Relaxed structures: Ag2MnSnS4

In Ag2MnSnS4, one Sn atom in 4 was replaced by Al or Pb. All runs used one cell of 32 atoms, in which the atoms and the lattice relaxed.

Ag2MnSnS4 (I-42m), spin-polarized, relaxed in HSE06:
{"group": "I-42m", "cell": {"a": 5.654, "c": 12.004}, "sites": [["Ag", "4d", 0, 0.5, 0.25], ["Mn", "2a", 0, 0, 0], ["S", "8i", 0.2465, 0.2465, 0.6159], ["Sn", "2b", 0, 0, 0.5]]}

Al substituting for Sn in Ag2MnSnS4 (I-42m), 1 in 4, spin-polarized, relaxed in PBEsol:
{"group": "I-4m2", "cell": {"a": 7.796, "c": 23.181}, "sites": [["Ag", "16j", 0.2397, 0.2491, 0.1225], ["Al", "2a", 0, 0, 0], ["Mn", "4e", 0, 0, 0.2508], ["Mn", "4f", 0, 0.5, 0.0005], ["S", "8i", 0, 0.2419, 0.8097], ["S", "8i", 0, 0.244, 0.3105], ["S", "8i", 0, 0.2448, 0.0534], ["S", "8i", 0, 0.2566, 0.56], ["Sn", "2b", 0, 0, 0.5], ["Sn", "2c", 0, 0.5, 0.25], ["Sn", "2d", 0, 0.5, 0.75]]}

Al substituting for Sn in Ag2MnSnS4 (I-42m), 1 in 4, spin-polarized, relaxed in r2SCAN:
{"group": "I-4m2", "cell": {"a": 7.863, "c": 23.831}, "sites": [["Ag", "16j", 0.2369, 0.2493, 0.1222], ["Al", "2a", 0, 0, 0], ["Mn", "4e", 0, 0, 0.2506], ["Mn", "4f", 0, 0.5, 0.5], ["S", "8i", 0, 0.2405, 0.0526], ["S", "8i", 0, 0.2484, 0.8089], ["S", "8i", 0, 0.2499, 0.5596], ["S", "8i", 0, 0.2501, 0.3095], ["Sn", "2b", 0, 0, 0.5], ["Sn", "2c", 0, 0.5, 0.25], ["Sn", "2d", 0, 0.5, 0.75]]}

Al substituting for Sn in Ag2MnSnS4 (I-42m), 1 in 4, spin-polarized, relaxed in HSE06:
{"group": "I-4m2", "cell": {"a": 7.918, "c": 23.923}, "sites": [["Ag", "16j", 0.238, 0.2492, 0.1221], ["Al", "2a", 0, 0, 0], ["Mn", "4e", 0, 0, 0.2506], ["Mn", "4f", 0, 0.5, 0.0005], ["S", "8i", 0, 0.2378, 0.0529], ["S", "8i", 0, 0.2468, 0.5592], ["S", "8i", 0, 0.252, 0.8085], ["S", "8i", 0, 0.2536, 0.3091], ["Sn", "2b", 0, 0, 0.5], ["Sn", "2c", 0, 0.5, 0.25], ["Sn", "2d", 0, 0.5, 0.75]]}

Pb substituting for Sn in Ag2MnSnS4 (I-42m), 1 in 4, spin-polarized, relaxed in PBEsol:
{"group": "I-4m2", "cell": {"a": 7.911, "c": 23.136}, "sites": [["Ag", "16j", 0.2451, 0.2458, 0.3748], ["Mn", "4e", 0, 0, 0.2459], ["Mn", "4f", 0, 0.5, 0.0035], ["Pb", "2a", 0, 0, 0], ["S", "8i", 0, 0.2379, 0.3066], ["S", "8i", 0, 0.2473, 0.8113], ["S", "8i", 0, 0.2605, 0.5576], ["S", "8i", 0, 0.2811, 0.0644], ["Sn", "2b", 0, 0, 0.5], ["Sn", "2c", 0, 0.5, 0.25], ["Sn", "2d", 0, 0.5, 0.75]]}

Pb substituting for Sn in Ag2MnSnS4 (I-42m), 1 in 4, spin-polarized, relaxed in r2SCAN:
{"group": "I-4m2", "cell": {"a": 7.964, "c": 23.954}, "sites": [["Ag", "16j", 0.2465, 0.2474, 0.3745], ["Mn", "4e", 0, 0, 0.2477], ["Mn", "4f", 0, 0.5, 0.001], ["Pb", "2a", 0, 0, 0], ["S", "8i", 0, 0.2477, 0.3068], ["S", "8i", 0, 0.2505, 0.5578], ["S", "8i", 0, 0.2525, 0.8091], ["S", "8i", 0, 0.2613, 0.0619], ["Sn", "2b", 0, 0, 0.5], ["Sn", "2c", 0, 0.5, 0.25], ["Sn", "2d", 0, 0.5, 0.75]]}

Pb substituting for Sn in Ag2MnSnS4 (I-42m), 1 in 4, spin-polarized, relaxed in HSE06:
{"group": "I-4m2", "cell": {"a": 8.019, "c": 24.037}, "sites": [["Ag", "16j", 0.2476, 0.2478, 0.6256], ["Mn", "4e", 0, 0, 0.2487], ["Mn", "4f", 0, 0.5, 0.0005], ["Pb", "2a", 0, 0, 0], ["S", "8i", 0, 0.2466, 0.5576], ["S", "8i", 0, 0.2521, 0.307], ["S", "8i", 0, 0.2544, 0.0607], ["S", "8i", 0, 0.2549, 0.8084], ["Sn", "2b", 0, 0, 0.5], ["Sn", "2c", 0, 0.5, 0.25], ["Sn", "2d", 0, 0.5, 0.75]]}
